Crystal record: Ti4GeC2Bi (P-6m2)

The starting structure is a calculated one from the Open Quantum Materials Database.

Our DFT code relaxed the cell in r2SCAN, with our DFT code's soft PAW datasets, plane waves to 500 eV, Gaussian smearing of 0.1 eV. That geometry also served for the hybrid HSE06 (our DFT code). A copy was also relaxed with PBEsol (our DFT code) and the machine-learned potential PET-OMat-S.

Computing times, on virtual CPUs of a shared AMD EPYC server
Method | k-points | One run
r2SCAN (our DFT code) | 13×13×3 | 55 s on 1 CPU
r2SCAN (VASP) | 13×13×3 | not given
PBEsol (our DFT code) | 13×13×3 | 30 s on 1 CPU
r2SCAN+SOC (our DFT code) | 13×13×3 | 2 min on 1 CPU
HSE06 (our DFT code) | 12×12×3 | 50 s on 6 CPUs
PET-OMat-S | n/a | under 1 s on 1 CPU
PBEsol+DMFT (w2dynamics) | 12×12×2 | not given
One run is the wall time to compute the 8-atom cell from scratch, at fixed geometry with those k-points, plus any analysis of its bands, orbitals and charges, which differs between methods. DMFT's k-points and times are for primitive cells, which can have fewer atoms, and one run covers its bands and all the iterations of its loop.

The formation energy's elemental references include diamond-cubic C. HSE06 tends to make a metal's bands too wide and its moments too large, so a GGA is often nearer to measurement. The density of states is a broadened average over interpolated bands, and can be 20% or more from the value at the Fermi level itself.

Property | r2SCAN | HSE06 | PBEsol | PET-OMat-S
Formation energy (eV/atom) | −0.752 | n/a | −0.741 | −0.671
Volume per atom (Å³) | 14.63 | n/a | 14.28 | 14.81
Bulk modulus (GPa) | n/a | n/a | 140 | 125
Density of states at E_F (states/eV per atom) | 0.55 | 0.44 | 0.57 | n/a
Shear modulus (GPa) | n/a | n/a | 81 | 73
Debye temperature from elasticity (K) | n/a | n/a | 457 | 436
Highest phonon at Γ (cm⁻¹) | n/a | n/a | 626 | 597

It has no band gap in r2SCAN, and the states at the Fermi level are mainly Ti d. It has none in HSE06 either. Dynamical mean-field theory (PBEsol+DMFT in w2dynamics; U = 3.7 eV and J = 0.57 eV on Ti d) describes the paramagnet at 600 K. Such results depend on U and J. The paramagnet is a Fermi liquid. It has a mass enhancement of 1.1 and no large unscreened d moment.

At 0 K, PBEsol finds no imaginary vibration at the zone centre.

The crystal is hexagonal (P-6m2). Its primitive cell in extended XYZ format, in Å:
8
Lattice="3.1883 0 0 -1.5942 2.7612 0 0 0 13.2953" pbc="T T T"
C 1.594 0.92 3.175
C 1.594 0.92 10.12
Ti 0 0 4.242
Ti 0 0 9.053
Ti 0 1.841 2.043
Ti 0 1.841 11.252
Ge 0 0 0
Bi 0 1.841 6.648